La2Ru2GeSi (P4mm)

The starting structure is a calculated one from the Open Quantum Materials Database.

The DFT code relaxed the cell in r2SCAN, with the DFT code's soft PAW datasets, plane waves to 500 eV, Gaussian smearing of 0.1 eV. A copy was also relaxed with PBEsol.

Computing times, on virtual CPUs of a shared AMD EPYC server
Method | k-points | One run
r2SCAN | 10×10×6 | 1.7 min on 1 CPU
PBEsol | 10×10×6 | 65 s on 1 CPU
r2SCAN+SOC | 10×10×6 | 2.1 min on 2 CPUs
One run is the wall time to compute the 6-atom cell from scratch, at fixed geometry with those k-points, plus any analysis of its bands, orbitals and charges, which differs between methods.

The plasma energy is the unscreened one, from the bands' slopes on the Fermi surface, which was sampled on a fine grid of its own, and not on the k-mesh. It is not the plasmon's energy, which is shifted by transitions between bands. Among metals that have been measured, Drude fits to optical data mostly come within 10% of such values for simple and noble metals. They are up to about 40% lower for transition metals and their compounds, and lower still for strongly correlated ones. The mean over directions is a root mean square. The resistivity is only the part that phonons cause in a perfect, ordered crystal, by the Boltzmann equation with harmonic phonons and no thermal expansion. In tests, half of 74 compounds measured 1.1 to 2 times r2SCAN's value, or 1.2 to 2.1 times PBEsol's, in part from their defects. A quarter measured more, carbides often several times as much, and a few about a third less than was computed. With a mean free path under about 3 nm a real metal's resistivity begins to saturate. That is left out, and may be why PBEsol puts titanium's and vanadium's about 25% high. Vanadium's is 60% high in r2SCAN, which makes its coupling too strong. The mean over directions is the inverse of the mean conductivity, and is near a polycrystal's value.

Tetragonal, P4mm (No. 99), with a = 4.290 Å, c = 7.138 Å
Si 1b (1/2, 1/2, 0.851)
Ge 1a (0, 0, 0.507)
Ru 2c (0, 1/2, 0.690)
La 1a (0, 0, 0.998), 1b (1/2, 1/2, 0.376)

Property | r2SCAN | PBEsol
Formation energy (eV/atom) | −0.796 | −0.745
Volume per atom (Å³) | 21.89 | 21.08
Resistivity from phonons at 300 K (mean over directions), in μΩ cm | 65.5 | 50.3
Drude plasma energy (mean over directions), in eV | 3.37 | 3.43

It has no band gap in r2SCAN, and the states at the Fermi level are mainly La d and Ru d.

At 0 K, r2SCAN finds no imaginary vibration in a supercell of 108 atoms.